Relaxed structures: ScSe

In ScSe, one Sc atom in 16 was replaced by Mo, Lu or Ta. All runs used one cell of 32 atoms, in which the atoms and the lattice relaxed.

Mo substituting for Sc in ScSe (Fm-3m), 1 in 16, relaxed in r2SCAN (doubtful: the result may have an error that comes from the set-up or the analysis):
32
Lattice="5.4677 5.4645 -5.4645 5.4644 5.4678 5.4645 5.4644 -5.4645 -5.4678" pbc="T T T"
Se 8.178 2.753 -8.174
Se 10.801 0.131 -8.073
Sc 8.173 -2.644 -5.478
Se 8.217 0.095 -5.483
Se 10.837 2.714 -5.483
Sc 13.576 2.759 -5.478
Sc 5.516 -0.14 -5.423
Sc 7.983 2.949 -5.418
Sc 11.072 5.415 -5.423
Mo 5.987 4.946 -4.954
Sc 5.522 2.949 -2.957
Sc 7.983 5.41 -2.957
Sc 5.462 -2.644 -2.767
Sc 8.173 -0.051 -2.766
Se 2.766 2.753 -2.761
Sc 10.983 2.759 -2.766
Sc 13.576 5.47 -2.767
Se 8.178 8.166 -2.761
Se 5.457 0.094 -2.722
Se 8.244 2.688 -2.696
Se 10.837 5.475 -2.722
Se 10.911 0.021 -2.605
Se 2.868 0.131 -0.139
Se 5.457 2.714 -0.102
Se 8.217 5.475 -0.102
Se 10.801 8.065 -0.139
Se 8.335 0.021 -0.029
Se 10.911 2.597 -0.029
Sc 8.173 2.759 0.043
Sc 5.516 5.416 0.133
Sc 5.462 2.759 2.637
Sc 8.173 5.47 2.637

Mo substituting for Sc in ScSe (Fm-3m), 1 in 16, relaxed in PBEsol:
32
Lattice="5.4021 5.3825 -5.3825 5.3832 5.4016 5.3827 5.3832 -5.3827 -5.4016" pbc="T T T"
Se 8.087 2.698 -8.061
Se 10.648 0.136 -7.983
Sc 8.053 -2.572 -5.395
Se 8.143 0.123 -5.421
Se 10.662 2.642 -5.422
Sc 13.356 2.73 -5.395
Sc 7.872 2.913 -5.375
Sc 5.484 -0.183 -5.308
Sc 10.968 5.3 -5.308
Mo 5.807 4.981 -4.988
Sc 5.418 2.913 -2.921
Sc 7.872 5.367 -2.921
Sc 8.036 -0.04 -2.756
Sc 10.826 2.749 -2.757
Sc 5.397 -2.572 -2.738
Se 5.37 0.123 -2.65
Se 2.731 2.698 -2.705
Se 8.109 2.676 -2.684
Sc 13.356 5.388 -2.738
Se 8.087 8.053 -2.705
Se 10.662 5.414 -2.65
Se 10.749 0.036 -2.479
Se 2.811 0.137 -0.144
Se 5.37 2.643 -0.13
Se 8.143 5.414 -0.13
Se 10.648 7.975 -0.144
Se 8.313 0.036 -0.043
Se 10.749 2.471 -0.044
Sc 8.036 2.749 0.033
Sc 5.484 5.301 0.175
Sc 5.397 2.731 2.564
Sc 8.053 5.388 2.565

Mo substituting for Sc in ScSe (Fm-3m), 1 in 16, relaxed in HSE06 (doubtful: the result may have an error that comes from the set-up or the analysis):
32
Lattice="5.4518 5.4296 -5.4296 5.4301 5.4513 5.4296 5.4301 -5.4296 -5.4513" pbc="T T T"
Se 8.161 2.721 -8.117
Se 10.732 0.149 -8.046
Se 8.21 0.13 -5.472
Se 10.751 2.671 -5.472
Sc 8.127 -2.58 -5.439
Sc 5.532 -0.192 -5.358
Sc 13.461 2.754 -5.438
Sc 7.923 2.958 -5.411
Sc 11.075 5.35 -5.357
Mo 5.892 4.99 -4.998
Sc 5.478 2.958 -2.966
Sc 7.923 5.403 -2.966
Sc 5.451 -2.58 -2.761
Sc 8.098 -0.068 -2.79
Sc 10.95 2.783 -2.791
Sc 13.461 5.43 -2.761
Se 5.417 0.13 -2.679
Se 2.772 2.721 -2.729
Se 8.198 2.683 -2.691
Se 10.751 5.464 -2.679
Se 8.161 8.109 -2.729
Se 10.846 0.035 -2.53
Se 2.843 0.149 -0.156
Se 10.732 8.039 -0.156
Se 5.417 2.671 -0.138
Se 8.21 5.464 -0.138
Se 8.361 0.035 -0.043
Se 10.846 2.522 -0.043
Sc 8.098 2.783 0.06
Sc 5.532 5.35 0.184
Sc 5.451 2.753 2.573
Sc 8.127 5.431 2.572

Lu substituting for Sc in ScSe (Fm-3m), 1 in 16, relaxed in r2SCAN:
{"group": "Im-3m", "cell": {"a": 10.946}, "sites": [["Lu", "2a", 0, 0, 0], ["Sc", "6b", 0, 0, 0.5], ["Sc", "24h", 0, 0.2522, 0.2522], ["Se", "8c", 0.25, 0.25, 0.25], ["Se", "12d", 0, 0.25, 0.5], ["Se", "12e", 0, 0, 0.2523]]}

Lu substituting for Sc in ScSe (Fm-3m), 1 in 16, relaxed in PBEsol:
{"group": "Im-3m", "cell": {"a": 10.815}, "sites": [["Lu", "2a", 0, 0, 0], ["Sc", "6b", 0, 0, 0.5], ["Sc", "24h", 0, 0.2508, 0.2508], ["Se", "8c", 0.25, 0.25, 0.25], ["Se", "12d", 0, 0.25, 0.5], ["Se", "12e", 0, 0, 0.253]]}

Lu substituting for Sc in ScSe (Fm-3m), 1 in 16, relaxed in HSE06:
{"group": "Im-3m", "cell": {"a": 10.906}, "sites": [["Lu", "2a", 0, 0, 0], ["Sc", "6b", 0, 0, 0.5], ["Sc", "24h", 0, 0.2543, 0.2543], ["Se", "8c", 0.25, 0.25, 0.25], ["Se", "12d", 0, 0.25, 0.5], ["Se", "12e", 0, 0, 0.2527]]}

Ta substituting for Sc in ScSe (Fm-3m), 1 in 16, relaxed in r2SCAN:
{"group": "R3m", "cell": {"a": 15.472, "c": 9.406}, "sites": [["Sc", "9b", 0.0042, 0.5021, 0.9835], ["Sc", "9b", 0.0752, 0.1505, 0.6935], ["Sc", "9b", 0.1723, 0.0862, 0.3363], ["Sc", "18c", 0.0043, 0.2554, 0.006], ["Se", "3a", 0, 0, 0.4948], ["Se", "9b", 0.0021, 0.501, 0.4995], ["Se", "9b", 0.0771, 0.1541, 0.1571], ["Se", "9b", 0.1824, 0.0912, 0.8411], ["Se", "18c", 0.0054, 0.2488, 0.5047], ["Ta", "3a", 0, 0, 0.9325]]}

Ta substituting for Sc in ScSe (Fm-3m), 1 in 16, relaxed in PBEsol:
{"group": "R3m", "cell": {"a": 15.26, "c": 9.294}, "sites": [["Sc", "9b", 0.0043, 0.5022, 0.9789], ["Sc", "9b", 0.0761, 0.1521, 0.6914], ["Sc", "9b", 0.1738, 0.0869, 0.3391], ["Sc", "18c", 0.0068, 0.2555, 0.0074], ["Se", "3a", 0, 0, 0.4961], ["Se", "9b", 0.001, 0.5005, 0.497], ["Se", "9b", 0.0751, 0.1502, 0.1577], ["Se", "9b", 0.1824, 0.0912, 0.8403], ["Se", "18c", 0.0079, 0.2506, 0.5052], ["Ta", "3a", 0, 0, 0.9403]]}

Ta substituting for Sc in ScSe (Fm-3m), 1 in 16, relaxed in HSE06:
{"group": "R3m", "cell": {"a": 15.401, "c": 9.373}, "sites": [["Sc", "9b", 0.0045, 0.5023, 0.9784], ["Sc", "9b", 0.0749, 0.1497, 0.6958], ["Sc", "9b", 0.1755, 0.0877, 0.3373], ["Sc", "18c", 0.0073, 0.2572, 0.0073], ["Se", "3a", 0, 0, 0.493], ["Se", "9b", 0.0019, 0.501, 0.4963], ["Se", "9b", 0.0758, 0.1517, 0.1573], ["Se", "9b", 0.1841, 0.092, 0.8422], ["Se", "18c", 0.0078, 0.2497, 0.5055], ["Ta", "3a", 0, 0, 0.9323]]}
